Magnetic moments of Na2Cr3TaO8 (R-3m)

The starting structure is that of Li2Cr3NbO8 (Cm), with Nb replaced by Ta, and Li replaced by Na.

Method
VASP relaxed the atoms and the lattice in PBE+U, with PBE PAW potentials (O, Na_pv, Cr_pv, Ta_pv), a 520 eV cutoff, Gaussian smearing of 0.05 eV, U = 3.7 eV on Cr d and 5×5×5 k-points along the computed cell's own vectors. r2SCAN was run once at that geometry, with no U, from the same starting spins. Its potential for Cr has the 3p shell in the core. The spins are collinear and spin–orbit coupling is left out, so no moment has an orbital part. An atom's moment is the part within a sphere round it, so the atoms' moments needn't add up to the cell's. In a test, such moments on V to Ni lay typically 0.2 to 0.4 μB from measured ordered moments. In a test, a search of spin orders like the one below ended with antiparallel spins for three in four known antiferromagnets, and with parallel ones for seven in eight ferromagnets.

Computing times, on virtual CPUs of a shared Intel Xeon server
Method | k-points | Work | Runs | Total CPU time
PBE+U (VASP) | 5×5×5 | 1 cell of 14 atoms, relaxed | 5 | 1.7 h
r2SCAN (VASP) | 5×5×5 | 1 cell of 14 atoms, fixed geometry | 1 | 15 min
A total includes any relaxation, mostly from another method's geometry, and further runs for band edges, spin states, other properties or references, whose cells and meshes can differ.

The PBE+U formation energy is against the pure elements, each relaxed by the same method but with no U on Cr. It includes the fitted corrections of Wang et al. (2021) that the Materials Project uses: −0.687 eV for each O and −1.999 eV for each Cr. In a test on known compounds, such values lay typically 0.05 eV per atom from measured enthalpies, and over 0.18 in one case of ten. It doesn't show whether the crystal is stable against other compounds.

Structure
The crystal is trigonal (R-3m). Its 14-atom cell in fractional coordinates:
a, b, c = 6.237, 6.237, 6.204 Å; α, β, γ = 120.18°, 120.18°, 60°
O 0.2719 0.2719 0.8158
O 0.7281 0.7281 0.1842
O 0.272 0.272 0.2413
O 0.272 0.6973 0.2413
O 0.6973 0.272 0.2413
O 0.3027 0.728 0.7587
O 0.728 0.3027 0.7587
O 0.728 0.728 0.7587
Na 0.1271 0.1271 0.3812
Na 0.8729 0.8729 0.6188
Cr 0 0.5 0
Cr 0.5 0 0
Cr 0.5 0.5 0
Ta 0.5 0.5 0.5

Spin moments in μB, in the same order of atoms:
PBE+U: −0.04 −0.04 −0.03 −0.03 −0.03 −0.03 −0.03 −0.03 0.00 0.00 2.99 2.99 2.99 0.02
r2SCAN: 0.00 0.00 −0.01 −0.01 −0.01 −0.01 −0.01 −0.01 0.00 0.00 2.93 2.93 2.93 0.03

Results
Property | Method and value
Net spin moment of the 14-atom cell | PBE+U gives 9.00 μB, r2SCAN gives 8.99 μB
Formation energy | PBE+U gives −2.533 eV/atom
Volume | PBE+U gives 12.16 Å³ per atom

In PBE+U the state given has parallel spins, and a gap at the computed k-points. Its spins started with sizes of 4 μB on Cr. The crystal was first relaxed from a start with parallel spins, and two other patterns of signs were then tried at that geometry. The first state is the one given. The nearest other had antiparallel spins that cancel, and lay within 1 meV per atom of Cr of it, above or below. So small a difference leaves the true order open. The relaxation kept the symmetry of the atoms and their starting spins. Any distortions of under 0.02 Å were then averaged out. The crystal started in the space group Cm and ended in R-3m.